Relaxed structures: Hg2Zn3S5

Films of Hg2Zn3S5 were cut with (010) or (100) faces. Each has the bulk's composition, and bare surfaces. Indices refer to the conventional cell of the ordered crystal (Imm2). The in-plane lattice was held at the bulk's, and all atoms relaxed.

Hg2Zn3S5 (Imm2), relaxed in PBEsol:
{"group": "Imm2", "cell": {"a": 3.901, "b": 19.755, "c": 5.559}, "sites": [["Hg", "4d", 0, 0.3046, 0.0084], ["S", "2a", 0, 0, 0.2631], ["S", "4d", 0, 0.192, 0.2184], ["S", "4d", 0, 0.4091, 0.2668], ["Zn", "2b", 0, 0.5, 0.9996], ["Zn", "4d", 0, 0.0926, 0]]}

Hg2Zn3S5 (Imm2), relaxed in r2SCAN:
{"group": "Imm2", "cell": {"a": 3.923, "b": 19.942, "c": 5.594}, "sites": [["Hg", "4d", 0, 0.3043, 0.0112], ["S", "2a", 0, 0, 0.2621], ["S", "4d", 0, 0.1915, 0.2174], ["S", "4d", 0, 0.4094, 0.2661], ["Zn", "2b", 0, 0.5, 0.9989], ["Zn", "4d", 0, 0.0925, 0.9997]]}

The (010) surface of Hg2Zn3S5 (Imm2), 9.9 Å film, relaxed in HSE06:
10
Lattice="5.6169 0 0 0 3.9524 0 0 0 20.7216" pbc="T T F"
S 4.413 0 6.346
Hg 3.074 1.976 6.907
Zn 5.488 0 8.414
S 1.202 1.976 8.53
S 4.059 0 10.361
Zn 2.691 1.976 10.361
S 1.202 1.976 12.191
Zn 5.488 0 12.308
Hg 3.074 1.976 13.815
S 4.413 0 14.376

The (010) surface of Hg2Zn3S5 (Imm2), 9.9 Å film, relaxed in PBEsol:
10
Lattice="5.5594 0 0 0 3.901 0 0 0 20.7216" pbc="T T F"
S 4.396 0 6.373
Hg 3.048 1.95 6.982
Zn 5.419 0 8.439
S 1.173 1.95 8.566
S 4.011 0 10.361
Zn 2.663 1.95 10.361
S 1.173 1.95 12.156
Zn 5.419 0 12.283
Hg 3.048 1.95 13.74
S 4.396 0 14.349

The (010) surface of Hg2Zn3S5 (Imm2), 9.9 Å film, relaxed in r2SCAN:
10
Lattice="5.5938 0 0 0 3.9227 0 0 0 20.7216" pbc="T T F"
S 4.429 0 6.35
Hg 3.058 1.961 6.94
Zn 5.455 0 8.424
S 1.183 1.961 8.555
S 4.034 0 10.361
Zn 2.676 1.961 10.361
S 1.183 1.961 12.167
Zn 5.455 0 12.298
Hg 3.058 1.961 13.781
S 4.429 0 14.372

The (100) surface of Hg2Zn3S5 (Imm2), 7.8 Å film, relaxed in HSE06:
40
Lattice="5.6169 0 0 0 19.9573 0 0 0 18.8515" pbc="T T F"
S 1.633 3.777 6.175
S 1.633 16.18 6.175
S 1.375 8.121 6.331
S 1.375 11.836 6.331
S 1.397 0 6.542
Hg 2.521 5.998 6.797
Hg 2.521 13.959 6.797
Zn 2.535 9.979 6.946
Zn 2.567 1.885 7.043
Zn 2.567 18.072 7.043
Hg 0.094 3.954 8.147
Hg 0.094 16.003 8.147
Zn 0.073 8.054 8.253
Zn 0.073 11.903 8.253
Zn 0.065 0 8.438
S 4.276 9.979 8.429
S 4.416 6.099 8.464
S 4.416 13.859 8.464
S 4.249 1.883 8.591
S 4.249 18.074 8.591
S 1.441 8.096 10.261
S 1.441 11.862 10.261
S 1.468 0 10.422
S 1.608 3.88 10.388
Zn 2.874 9.979 10.413
S 1.608 16.077 10.388
Zn 2.881 1.925 10.598
Zn 2.881 18.033 10.598
Hg 2.902 6.024 10.704
Hg 2.902 13.933 10.704
Zn 5.375 8.093 11.809
Zn 5.375 11.864 11.809
Zn 5.344 0 11.905
Hg 5.329 3.981 12.055
Hg 5.329 15.977 12.055
S 4.205 9.979 12.309
S 4.183 1.857 12.52
S 4.183 18.1 12.52
S 4.441 6.202 12.676
S 4.441 13.756 12.676

The (100) surface of Hg2Zn3S5 (Imm2), 7.8 Å film, relaxed in PBEsol:
40
Lattice="5.5594 0 0 0 19.7551 0 0 0 18.8515" pbc="T T F"
S 1.615 3.717 6.18
S 1.615 16.038 6.18
S 1.348 8.047 6.351
S 1.348 11.708 6.351
S 1.366 0 6.572
Hg 2.474 5.926 6.846
Hg 2.474 13.829 6.846
Zn 2.491 9.878 7.002
Zn 2.524 1.864 7.099
Zn 2.524 17.891 7.099
Hg 0.129 3.902 8.186
Hg 0.129 15.853 8.186
Zn 0.081 7.984 8.267
Zn 0.081 11.771 8.267
S 4.236 9.878 8.442
Zn 0.066 0 8.461
S 4.39 6.042 8.47
S 4.39 13.713 8.47
S 4.206 1.858 8.612
S 4.206 17.897 8.612
S 1.427 8.019 10.239
S 1.427 11.736 10.239
S 1.456 0 10.409
S 1.611 3.835 10.382
Zn 2.846 9.878 10.39
S 1.611 15.92 10.382
Zn 2.861 1.893 10.584
Zn 2.861 17.862 10.584
Hg 2.908 5.976 10.666
Hg 2.908 13.779 10.666
Zn 5.271 0 11.849
Zn 5.303 8.014 11.752
Zn 5.303 11.741 11.752
Hg 5.254 3.952 12.006
Hg 5.254 15.803 12.006
S 4.146 9.878 12.28
S 4.128 1.831 12.5
S 4.128 17.925 12.5
S 4.395 6.16 12.672
S 4.395 13.595 12.672

The (100) surface of Hg2Zn3S5 (Imm2), 7.8 Å film, relaxed in r2SCAN:
40
Lattice="5.5938 0 0 0 19.942 0 0 0 18.8515" pbc="T T F"
S 1.65 3.746 6.167
S 1.65 16.196 6.167
S 1.362 8.127 6.341
S 1.362 11.815 6.341
S 1.386 0 6.571
Hg 2.491 5.987 6.821
Hg 2.491 13.955 6.821
Zn 2.512 9.971 6.971
Zn 2.548 1.874 7.081
Zn 2.548 18.068 7.081
Hg 0.094 3.953 8.134
Hg 0.094 15.989 8.134
Zn 0.075 8.058 8.257
Zn 0.075 11.884 8.257
S 4.259 9.971 8.424
Zn 0.065 0 8.46
S 4.415 6.109 8.475
S 4.415 13.833 8.475
S 4.232 1.87 8.606
S 4.232 18.072 8.606
S 1.435 8.101 10.246
S 1.435 11.841 10.246
S 1.462 0 10.427
S 1.618 3.862 10.377
Zn 2.862 9.971 10.391
S 1.618 16.08 10.377
Zn 2.871 1.913 10.595
Zn 2.871 18.029 10.595
Hg 2.891 6.018 10.717
Hg 2.891 13.924 10.717
Zn 5.345 8.097 11.771
Zn 5.345 11.845 11.771
Zn 5.309 0 11.881
Hg 5.287 3.984 12.031
Hg 5.287 15.958 12.031
S 4.182 9.971 12.28
S 4.159 1.844 12.51
S 4.159 18.098 12.51
S 4.447 6.225 12.685
S 4.447 13.717 12.685
